Relaxed structures: ZrC

In ZrC, one Zr atom in 16 was replaced by Hf or Ta. All runs used one cell of 32 atoms, in which the atoms and the lattice relaxed.

Hf substituting for Zr in ZrC (Fm-3m), 1 in 16, relaxed in PBE (GPAW):
{"group": "Im-3m", "cell": {"a": 9.397}, "sites": [["C", "8c", 0.25, 0.25, 0.25], ["C", "12d", 0, 0.25, 0.5], ["C", "12e", 0, 0, 0.2491], ["Hf", "2a", 0, 0, 0], ["Zr", "6b", 0, 0, 0.5], ["Zr", "24h", 0, 0.2499, 0.2499]]}

Ta substituting for Zr in ZrC (Fm-3m), 1 in 16, relaxed in PBE (GPAW):
{"group": "Im-3m", "cell": {"a": 9.37}, "sites": [["C", "8c", 0.25, 0.25, 0.25], ["C", "12d", 0, 0.25, 0.5], ["C", "12e", 0, 0, 0.2442], ["Ta", "2a", 0, 0, 0], ["Zr", "6b", 0, 0, 0.5], ["Zr", "24h", 0, 0.2496, 0.2496]]}
